Relaxed structures: LaCuO3

In LaCuO3, one O atom in 24 was replaced by F, S or Cl. All runs used one cell of 40 atoms, in which the atoms and the lattice relaxed.

LaCuO3 (R-3c), relaxed in r2SCAN+D3(BJ)-ATM:
{"group": "R-3c", "cell": {"a": 5.469, "c": 13.156}, "sites": [["Cu", "6b", 0, 0, 0], ["La", "6a", 0, 0, 0.25], ["O", "18e", 0, 0.4543, 0.75]]}

LaCuO3 (R-3c), relaxed in HSE06:
{"group": "R-3c", "cell": {"a": 5.485, "c": 13.141}, "sites": [["Cu", "6b", 0, 0, 0], ["La", "6a", 0, 0, 0.25], ["O", "18e", 0, 0.4492, 0.75]]}

LaCuO3 (R-3c), relaxed in HISS:
{"group": "R-3c", "cell": {"a": 5.453, "c": 13.125}, "sites": [["Cu", "6b", 0, 0, 0], ["La", "6a", 0, 0, 0.25], ["O", "18e", 0, 0.4556, 0.75]]}

F substituting for O in LaCuO3 (R-3c), 1 in 24, relaxed in r2SCAN:
40
Lattice="0 6.3422 4.4299 -5.5072 -3.1582 4.4105 5.5072 -3.1582 4.4105" pbc="T T T"
Cu 0 0.008 0.005
Cu 0 3.163 2.21
O -1.32 2.182 3.246
La -0.011 0.021 3.315
O 2.438 -0.015 3.347
O -1.29 -2.128 3.416
Cu 0.019 -3.101 4.448
Cu -2.751 1.593 4.422
O -1.411 0.541 5.429
O -5.227 -1.573 5.518
La -2.747 -1.573 5.518
O 0.374 -1.573 5.518
La 2.823 -1.573 5.518
O 4.076 0.603 5.456
La 0.01 3.211 5.498
O 1.323 5.344 5.452
O -1.411 -3.686 5.606
O 4.076 -3.748 5.58
O -2.439 3.151 5.565
O 1.288 1.074 5.662
Cu 0.019 -0.045 6.588
Cu -2.751 4.76 6.632
O -1.29 -1.018 7.619
O 1.412 3.686 7.632
La -0.011 -3.166 7.721
O 2.438 -3.131 7.689
La -2.891 1.598 7.733
F -0.429 1.598 7.733
La 2.778 1.598 7.733
O 5.269 1.598 7.733
O -4.076 3.767 7.663
O -1.32 -5.328 7.79
O -4.076 -0.57 7.803
O 1.412 -0.489 7.834
Cu -2.751 -1.563 8.834
O 1.288 2.123 9.804
O -2.439 0.046 9.901
O 1.323 -2.147 10.014
La 0.01 -0.014 9.968
Cu -2.751 1.604 11.044

F substituting for O in LaCuO3 (R-3c), 1 in 24, relaxed in r2SCAN+D3(BJ)-ATM:
40
Lattice="0 6.323 4.4162 -5.4937 -3.1516 4.4012 5.4937 -3.1516 4.4012" pbc="T T T"
Cu 0 0.008 0.005
Cu 0 3.153 2.203
O -1.316 2.18 3.241
La -0.009 0.019 3.307
O 2.438 -0.017 3.339
O -1.288 -2.128 3.404
Cu 0.019 -3.095 4.438
Cu -2.745 1.587 4.411
Cu 2.749 1.589 4.412
O -1.41 0.543 5.419
O 4.065 0.605 5.447
O 1.32 5.333 5.44
O -5.223 -1.571 5.505
La -2.743 -1.571 5.505
O 0.368 -1.571 5.505
La 2.815 -1.571 5.505
La 0.008 3.2 5.483
O -1.41 -3.685 5.591
O 4.065 -3.747 5.563
O 1.285 1.065 5.643
O -2.439 3.139 5.551
Cu 0.019 -0.046 6.572
Cu -2.745 4.744 6.613
O -1.288 -1.013 7.606
O 1.41 3.677 7.613
O -4.065 3.76 7.647
La -0.009 -3.16 7.703
O 2.438 -3.124 7.671
La -2.881 1.591 7.713
F -0.419 1.591 7.713
La 2.774 1.591 7.713
O 5.263 1.591 7.713
O -1.316 -5.322 7.77
O -4.065 -0.579 7.78
O 1.41 -0.496 7.814
O 1.285 2.117 9.784
O -2.439 0.042 9.875
La 0.008 -0.018 9.943
O 1.32 -2.152 9.987
Cu -2.745 1.594 11.016

F substituting for O in LaCuO3 (R-3c), 1 in 24, relaxed in HSE06 (doubtful: the cells may differ in a second way, such as a distortion that only some of them made, so their differences needn't come from the stated change):
40
Lattice="0 6.2972 4.1565 -5.5978 -3.3881 4.4995 5.5978 -3.3881 4.4995" pbc="T T T"
O -1.404 1.87 3.248
O -1.393 -2.152 3.325
La -0.035 -0.12 3.296
O 2.381 -0.096 3.293
Cu -2.793 1.441 4.328
Cu 2.793 1.473 4.339
Cu 5.588 -3.384 4.504
Cu 0.015 -3.317 4.538
La 0.035 3.08 5.318
O 1.428 5.042 5.305
O 1.367 1.061 5.439
O -2.381 3.012 5.374
O -5.202 -1.814 5.539
La -2.788 -1.814 5.539
O 0.495 -1.814 5.539
La 2.892 -1.814 5.539
O -1.374 0.142 5.477
O 4.212 0.202 5.496
O -1.374 -3.77 5.6
O 4.212 -3.83 5.581
Cu 0.015 -0.311 6.539
Cu 5.588 -0.244 6.573
Cu -2.793 -5.069 6.749
La -2.926 1.335 7.617
F -0.444 1.335 7.617
La 2.761 1.335 7.617
O 5.197 1.335 7.617
O -4.218 3.33 7.576
O 1.383 3.325 7.567
O -4.218 -0.66 7.657
O 1.383 -0.656 7.667
O -1.404 -5.498 7.829
La -0.035 -3.508 7.781
O 2.381 -3.531 7.784
O -1.393 -1.476 7.752
O 1.367 1.609 9.795
O 1.428 -2.372 9.929
La 0.035 -0.41 9.915
O -2.381 -0.342 9.859
Cu 2.793 1.196 10.894

S substituting for O in LaCuO3 (R-3c), 1 in 24, relaxed in r2SCAN:
40
Lattice="0 6.4428 4.4604 -5.5265 -3.1952 4.4217 5.5265 -3.1952 4.4217" pbc="T T T"
Cu -2.758 -1.591 2.227
O -1.273 -2.032 3.405
La 0.013 0.044 3.359
O 2.482 -0.034 3.395
O -1.265 2.228 3.35
Cu 5.503 -3.175 4.435
Cu -2.75 1.604 4.444
Cu 0.039 -3.076 4.492
O -1.48 0.47 5.417
O 4.024 -3.82 5.504
O -5.345 -1.584 5.537
La -2.791 -1.584 5.537
O 0.473 -1.584 5.537
La 2.855 -1.584 5.537
La -0.021 3.315 5.491
O 4.024 0.651 5.57
O 1.291 1.117 5.551
O -2.484 3.184 5.63
O 1.27 5.459 5.555
O -1.48 -3.639 5.656
Cu -2.75 -4.773 6.63
Cu 0.039 -0.093 6.582
Cu 5.503 0.006 6.638
O -1.265 -5.397 7.723
La 0.013 -3.213 7.714
O 2.482 -3.135 7.678
O -1.273 -1.137 7.668
O -4.063 -0.602 7.745
O 1.538 3.814 7.712
O 1.538 -0.54 7.822
La -3.062 1.637 7.767
S -0.334 1.637 7.767
La 2.754 1.637 7.767
O 5.32 1.637 7.767
O -4.063 3.876 7.789
Cu -2.758 -1.578 8.847
O -2.484 0.09 9.904
O 1.27 -2.185 9.979
La -0.021 -0.042 10.043
O 1.291 2.157 9.983

S substituting for O in LaCuO3 (R-3c), 1 in 24, relaxed in PBEsol:
40
Lattice="0 6.4213 4.4127 -5.5048 -3.1877 4.3791 5.5048 -3.1877 4.3791" pbc="T T T"
Cu -2.748 -1.59 2.204
La 0.016 0.05 3.332
O -1.251 2.203 3.32
O -1.251 -2.012 3.373
O 2.459 -0.037 3.366
Cu 5.48 -3.169 4.39
Cu 0.044 -3.066 4.445
Cu -2.738 1.597 4.404
O 3.992 -3.802 5.443
O -1.48 0.446 5.371
La -0.023 3.311 5.443
O -5.314 -1.582 5.482
La -2.787 -1.582 5.482
O 0.512 -1.582 5.482
La 2.866 -1.582 5.482
O 3.992 0.638 5.522
O 1.266 1.142 5.508
O 1.255 5.43 5.499
O -1.48 -3.611 5.594
O -2.46 3.164 5.584
Cu 0.044 -0.099 6.519
Cu -2.738 -4.762 6.56
Cu 5.48 0.004 6.574
O -1.251 -5.368 7.645
La 0.016 -3.214 7.633
O 2.459 -3.128 7.599
O -1.251 -1.153 7.592
O 1.533 3.77 7.617
O -4.039 -0.598 7.666
La -3.062 1.628 7.689
S -0.35 1.628 7.689
La 2.736 1.628 7.689
O 5.291 1.628 7.689
O -4.039 3.854 7.711
O 1.533 -0.514 7.76
Cu -2.748 -1.575 8.76
O -2.46 0.092 9.793
O 1.255 -2.174 9.878
La -0.023 -0.054 9.935
O 1.266 2.114 9.869

S substituting for O in LaCuO3 (R-3c), 1 in 24, relaxed in r2SCAN+D3(BJ)-ATM:
40
Lattice="0 6.427 4.4508 -5.5108 -3.1865 4.4111 5.5108 -3.1865 4.4111" pbc="T T T"
Cu -2.75 -1.587 2.222
O -1.262 2.23 3.347
O -1.269 -2.029 3.398
La 0.014 0.045 3.352
O 2.483 -0.035 3.389
Cu 5.487 -3.167 4.424
Cu -2.742 1.601 4.435
Cu 0.038 -3.068 4.481
O -1.477 0.473 5.409
O 4.012 -3.817 5.486
O -5.34 -1.58 5.524
La -2.786 -1.58 5.524
O 0.469 -1.58 5.524
La 2.848 -1.58 5.524
O 1.286 1.11 5.537
La -0.019 3.309 5.48
O 1.266 5.453 5.547
O -1.477 -3.633 5.638
O 4.012 0.658 5.561
O -2.485 3.173 5.622
Cu -2.742 -4.761 6.613
Cu 0.038 -0.092 6.567
Cu 5.487 0.007 6.624
O -1.269 -1.131 7.65
O -1.262 -5.389 7.7
La 0.014 -3.205 7.696
O 2.483 -3.125 7.659
O -4.05 -0.606 7.724
La -3.049 1.634 7.749
S -0.328 1.634 7.749
La 2.748 1.634 7.749
O 5.312 1.634 7.749
O 1.532 3.808 7.695
O 1.532 -0.541 7.803
O -4.05 3.873 7.774
Cu -2.75 -1.573 8.826
O -2.485 0.094 9.876
O 1.266 -2.186 9.951
La -0.019 -0.041 10.019
O 1.286 2.158 9.961

S substituting for O in LaCuO3 (R-3c), 1 in 24, relaxed in HSE06 (doubtful: the cells may differ in a second way, such as a distortion that only some of them made, so their differences needn't come from the stated change):
40
Lattice="0 6.3225 4.0949 -5.6949 -3.4883 4.569 5.6949 -3.4883 4.569" pbc="T T T"
Cu -2.84 -1.742 2.287
O 2.41 -0.192 3.34
La -0.024 -0.141 3.315
O -1.433 1.835 3.29
O -1.416 -2.095 3.354
Cu -2.848 1.417 4.341
Cu 0.104 -3.382 4.638
Cu 5.639 -3.443 4.57
La -0.003 3.03 5.344
O 1.419 4.998 5.314
O 1.451 1.062 5.407
O -2.413 2.977 5.382
O -1.326 -0.048 5.458
O 4.275 0.095 5.547
O 4.275 -3.911 5.639
O -5.288 -1.908 5.593
La -2.752 -1.908 5.593
O 0.62 -1.908 5.593
La 2.954 -1.908 5.593
O -1.326 -3.767 5.727
Cu 0.104 -0.433 6.548
Cu 5.639 -0.372 6.615
La -3.303 1.254 7.64
S -0.574 1.254 7.64
La 2.81 1.254 7.64
O 5.309 1.254 7.64
O 1.489 3.24 7.596
O -4.373 3.327 7.579
O -4.373 -0.82 7.702
O 1.489 -0.733 7.685
O 2.41 -3.624 7.846
O -1.416 -1.72 7.832
O -1.433 -5.651 7.895
La -0.024 -3.675 7.87
Cu -2.84 -2.073 8.898
O -2.413 -0.47 9.899
La -0.003 -0.523 9.936
O 1.451 1.446 9.873
O 1.419 -2.49 9.966
Cu -2.848 1.09 10.94

Cl substituting for O in LaCuO3 (R-3c), 1 in 24, relaxed in r2SCAN:
40
Lattice="0 6.454 4.4625 -5.5325 -3.2017 4.4254 5.5325 -3.2017 4.4254" pbc="T T T"
Cu -2.762 -1.597 2.225
O -1.275 -2.029 3.403
O 2.464 -0.05 3.415
La 0.008 0.051 3.36
O -1.264 2.237 3.355
Cu 5.511 -3.178 4.442
Cu -2.755 1.608 4.446
Cu 0.04 -3.055 4.513
O -1.482 0.457 5.416
O 4.028 -3.832 5.497
O -5.355 -1.588 5.541
La -2.796 -1.588 5.541
O 0.492 -1.588 5.541
La 2.881 -1.588 5.541
La -0.013 3.337 5.474
O 4.028 0.656 5.585
O 1.281 1.155 5.575
O 1.268 5.458 5.553
O -1.482 -3.634 5.667
O -2.459 3.158 5.666
Cu -2.755 -4.784 6.636
Cu 0.04 -0.121 6.569
Cu 5.511 0.001 6.64
O -1.264 -5.414 7.727
La 0.008 -3.228 7.722
O 2.464 -3.127 7.667
O -1.275 -1.147 7.679
O -4.067 -0.593 7.748
O 1.528 3.776 7.705
O 1.528 -0.498 7.839
La -3.093 1.639 7.772
Cl -0.352 1.639 7.772
La 2.783 1.639 7.772
O 5.343 1.639 7.772
O -4.067 3.87 7.796
Cu -2.762 -1.579 8.857
O -2.459 0.119 9.879
O 1.268 -2.181 9.992
O 1.281 2.123 9.969
La -0.013 -0.059 10.07

Cl substituting for O in LaCuO3 (R-3c), 1 in 24, relaxed in PBEsol:
40
Lattice="0 6.427 4.4171 -5.5097 -3.1909 4.3841 5.5097 -3.1909 4.3841" pbc="T T T"
Cu -2.752 -1.592 2.204
La 0.014 0.059 3.339
O -1.251 2.218 3.327
O -1.253 -2.006 3.374
O 2.446 -0.056 3.388
Cu 5.487 -3.169 4.399
Cu -2.745 1.6 4.407
Cu 0.038 -3.043 4.467
O 3.993 -3.819 5.434
O -1.485 0.438 5.368
La -0.015 3.327 5.43
O -5.327 -1.584 5.488
La -2.792 -1.584 5.488
O 0.529 -1.584 5.488
La 2.888 -1.584 5.488
O 3.993 0.651 5.543
O 1.252 1.163 5.522
O 1.255 5.429 5.499
O -1.485 -3.606 5.609
O -2.438 3.138 5.622
Cu 0.038 -0.125 6.51
Cu -2.745 -4.769 6.57
Cu 5.487 0.001 6.578
O -1.251 -5.386 7.65
La 0.014 -3.228 7.638
O 2.446 -3.113 7.589
O -1.253 -1.163 7.602
O 1.524 3.733 7.612
O -4.041 -0.592 7.672
La -3.085 1.629 7.697
Cl -0.36 1.629 7.697
La 2.768 1.629 7.697
O 5.32 1.629 7.697
O -4.041 3.851 7.722
O 1.524 -0.474 7.782
Cu -2.752 -1.576 8.773
O -2.438 0.121 9.771
O 1.255 -2.17 9.895
O 1.252 2.096 9.872
La -0.015 -0.068 9.964

Cl substituting for O in LaCuO3 (R-3c), 1 in 24, relaxed in r2SCAN+D3(BJ)-ATM:
40
Lattice="0 6.4346 4.4513 -5.5188 -3.1925 4.415 5.5188 -3.1925 4.415" pbc="T T T"
Cu -2.755 -1.593 2.22
O -1.265 2.238 3.347
O -1.272 -2.027 3.397
O 2.464 -0.051 3.407
La 0.009 0.052 3.353
Cu 5.497 -3.169 4.431
Cu -2.749 1.603 4.437
Cu 0.038 -3.047 4.501
O -1.478 0.461 5.404
O 4.019 -3.829 5.484
O -5.348 -1.584 5.528
La -2.791 -1.584 5.528
O 0.491 -1.584 5.528
La 2.875 -1.584 5.528
La -0.012 3.328 5.464
O 1.267 5.45 5.54
O 4.019 0.662 5.572
O 1.278 1.144 5.563
O -1.478 -3.629 5.651
O -2.457 3.148 5.654
Cu -2.749 -4.771 6.619
Cu 0.038 -0.121 6.554
Cu 5.497 0.001 6.625
O 2.464 -3.117 7.648
O -1.265 -5.405 7.709
La 0.009 -3.22 7.703
O -1.272 -1.141 7.658
O -4.058 -0.599 7.731
O 1.52 3.766 7.68
O 1.52 -0.5 7.827
La -3.083 1.633 7.753
Cl -0.349 1.633 7.753
La 2.778 1.633 7.753
O 5.335 1.633 7.753
O -4.058 3.866 7.776
Cu -2.755 -1.575 8.836
O -2.457 0.119 9.853
O 1.278 2.123 9.944
O 1.267 -2.184 9.967
La -0.012 -0.061 10.043

Cl substituting for O in LaCuO3 (R-3c), 1 in 24, relaxed in HSE06 (doubtful: the cells may differ in a second way, such as a distortion that only some of them made, so their differences needn't come from the stated change):
40
Lattice="0 6.41 4.1399 -5.6376 -3.4886 4.552 5.6376 -3.4886 4.552" pbc="T T T"
O -1.341 -2.138 3.285
La -0.025 -0.121 3.312
O 2.407 -0.114 3.305
O -1.393 1.866 3.32
Cu -2.817 1.433 4.358
Cu 5.58 -3.46 4.555
Cu 0.066 -3.302 4.629
La 0.007 3.138 5.318
O 1.391 5.114 5.344
O 1.387 1.137 5.417
O -2.403 2.986 5.434
O -1.336 -0.08 5.458
O 4.176 -3.956 5.578
O -5.338 -1.886 5.587
La -2.843 -1.886 5.587
O 0.653 -1.886 5.587
La 2.994 -1.886 5.587
O 4.176 0.184 5.596
O -1.336 -3.692 5.716
Cu -2.808 4.638 6.406
Cu 0.066 -0.47 6.545
Cu 5.58 -0.312 6.619
Cu -2.817 -5.205 6.816
O -4.276 3.401 7.647
O 1.474 3.352 7.649
O -4.276 -0.763 7.667
O 1.474 -0.714 7.665
La -3.242 1.319 7.657
Cl -0.484 1.319 7.657
La 2.778 1.319 7.657
O 5.304 1.319 7.657
O -1.393 -5.638 7.854
La -0.025 -3.652 7.862
O 2.407 -3.658 7.869
O -1.341 -1.634 7.889
Cu -2.808 -2 8.907
O -2.403 -0.348 9.88
O 1.387 1.5 9.897
O 1.391 -2.476 9.97
La 0.007 -0.5 9.996
